Relaxed structures: NaInRe2O8

In NaInRe2O8, one O atom in 16 (site 2 of 2) was replaced by N or F. All runs used one cell of 24 atoms, in which the atoms and the lattice relaxed.

N substituting for O (site 2 of 2) in NaInRe2O8 (I-4), 1 in 16, relaxed in PBEsol:
24
Lattice="-2.5805 2.6213 5.8934 2.581 -2.6155 5.8906 5.2771 5.3533 0.003" pbc="T T T"
O 1.227 1.831 1.992
O 4.02 3.507 2.018
Re 0.029 2.651 3.022
Re 5.238 2.711 2.993
In 2.665 5.359 3.016
O -0.855 1.384 3.936
O 4.422 1.427 3.872
O 6.062 3.974 3.893
O 0.883 3.91 3.96
O 1.872 1.43 4.908
O 3.445 3.893 4.878
Na 0.054 0.029 5.873
Na 5.165 0.039 5.899
Re 2.633 2.68 5.859
O 3.902 1.965 6.811
O 1.428 3.496 6.842
O -1.368 1.831 6.862
O 6.612 3.471 6.863
N 1.451 0.857 7.913
O 3.886 4.549 7.913
In 0.1 2.573 8.705
O 0.752 1.252 10.831
O 4.442 4.139 10.805
Re 5.265 5.35 11.778
